Computed properties of Hf6VSb2 (P-62m)

This crystal was derived from Zr6CrSb2 (P-62m) by replacing Cr by V, then replacing Zr by Hf.

PBEsol: plane-wave DFT (our DFT code), gave the structure
MACE-MPA-0: machine-learned potential, relaxed for itself
r2SCAN: meta-GGA DFT (our DFT code), relaxed for itself

Computing times, on virtual CPUs of a shared AMD EPYC server
Method | k-points | One run
PBEsol (our DFT code) | 5×5×9 | 57 s on 1 CPU
r2SCAN (our DFT code) | 5×5×9 | 50 s on 1 CPU
OFR2 (VASP) | 5×5×9 | not given
MACE-MPA-0 | n/a | under 1 s on 1 CPU
PBEsol+DMFT (w2dynamics) | 10×6×6 | not given
One run is the wall time to compute the 9-atom cell from scratch, at fixed geometry with those k-points, plus any analysis of its bands, orbitals and charges, which differs between methods. DMFT's k-points and times are for primitive cells, which can have fewer atoms, and one run covers its bands and all the iterations of its loop.

The density of states is a broadened average over interpolated bands, and can be 20% or more from the value at the Fermi level itself.

The crystal is hexagonal (P-62m). Its primitive cell in POSCAR format:
Hf6VSb2
1.0
6.6131 0 -3.8181
-6.6131 0 -3.8181
0 3.6596 0
V Hf Sb
1 6 2
Direct
0 0 0
0 0.6069 0
0.6069 0 0
0.3931 0.3931 0
0 0.2439 0.5
0.2439 0 0.5
0.7561 0.7561 0.5
0.6667 0.3333 0.5
0.3333 0.6667 0.5

At 0 K, PBEsol finds no imaginary vibration at the zone centre, though r2SCAN finds almost no stiffness against one strain.

Property | PBEsol | MACE-MPA-0 | r2SCAN
Formation energy (eV/atom) | −0.361 | −0.328 | −0.371
Volume per atom (Å³) | 20.53 | 21.17 | 21.09
Bulk modulus (GPa) | 122 | 103 | n/a
Density of states within 0.4 eV of E_F (states/eV per atom) | 0.77 | n/a | 0.72
Shear modulus (GPa) | 45 | 45 | n/a
Debye temperature from elasticity (K) | 234 | 234 | n/a

It has no band gap in PBEsol, and the states at the Fermi level are mainly Hf d. Dynamical mean-field theory (PBEsol+DMFT in w2dynamics; U = 4.9 eV and J = 0.64 eV on V d; a static U of 2 eV on Sb p) describes the paramagnet at 600 K. Such results depend on U and J, and some true Mott insulators stay metals. The paramagnet is a Fermi liquid. It has a mass enhancement of 1.1 and no large unscreened d moment.